Relaxed structures: SiC

The crystal structure of SiC was changed from R3m to P63mc, NiAs type or rocksalt. The composition was held, and the atoms and the lattice relaxed within each structure's symmetry.

SiC (P63/mmc), relaxed in LDA (Quantum ESPRESSO):
{"group": "P6_3/mmc", "cell": {"a": 2.833, "c": 4.702}, "sites": [["C", "2c", "1/3", "2/3", 0.25], ["Si", "2a", 0, 0, 0]]}
